Relaxed structures: GaAl4BN6

Hydrostatic pressure was applied to GaAl4BN6. The atoms and the lattice relaxed at each pressure.

GaAl4BN6 (Cm), at 3 GPa, relaxed in PBE (VASP):
{"group": "Cm", "cell": {"a": 11.205, "b": 3.05, "c": 7.178, "beta": 104.72}, "sites": [["Al", "2a", 0.1058, 0, 0.2112], ["Al", "2a", 0.2266, 0.5, 0.9449], ["Al", "2a", 0.2825, 0.5, 0.5608], ["Al", "2a", 0.3874, 0, 0.2671], ["B", "2a", 0.4541, 0, 0.8972], ["Ga", "2a", 0.0509, 0, 0.6213], ["N", "2a", 0.0071, 0.5, 0.1224], ["N", "2a", 0.0602, 0.5, 0.7879], ["N", "2a", 0.1819, 0, 0.4846], ["N", "2a", 0.2358, 0, 0.0932], ["N", "2a", 0.3655, 0.5, 0.8302], ["N", "2a", 0.4021, 0.5, 0.4192]]}

GaAl4BN6 (Cm), at 6 GPa, relaxed in PBE (VASP):
{"group": "Cm", "cell": {"a": 11.155, "b": 3.034, "c": 7.148, "beta": 104.73}, "sites": [["Al", "2a", 0.1058, 0, 0.2113], ["Al", "2a", 0.2266, 0.5, 0.9447], ["Al", "2a", 0.2826, 0.5, 0.5609], ["Al", "2a", 0.3874, 0, 0.2671], ["B", "2a", 0.4538, 0, 0.897], ["Ga", "2a", 0.0511, 0, 0.6213], ["N", "2a", 0.007, 0.5, 0.1224], ["N", "2a", 0.0602, 0.5, 0.7879], ["N", "2a", 0.182, 0, 0.4845], ["N", "2a", 0.2357, 0, 0.0932], ["N", "2a", 0.3656, 0.5, 0.8303], ["N", "2a", 0.4022, 0.5, 0.4193]]}

GaAl4BN6 (Cm), at 9 GPa, relaxed in PBE (VASP):
{"group": "Cm", "cell": {"a": 11.107, "b": 3.02, "c": 7.121, "beta": 104.73}, "sites": [["Al", "2a", 0.1057, 0, 0.2115], ["Al", "2a", 0.2265, 0.5, 0.9445], ["Al", "2a", 0.2827, 0.5, 0.561], ["Al", "2a", 0.3874, 0, 0.2671], ["B", "2a", 0.4534, 0, 0.8968], ["Ga", "2a", 0.0513, 0, 0.6213], ["N", "2a", 0.0069, 0.5, 0.1224], ["N", "2a", 0.0603, 0.5, 0.7879], ["N", "2a", 0.1821, 0, 0.4845], ["N", "2a", 0.2357, 0, 0.0932], ["N", "2a", 0.3658, 0.5, 0.8304], ["N", "2a", 0.4023, 0.5, 0.4194]]}
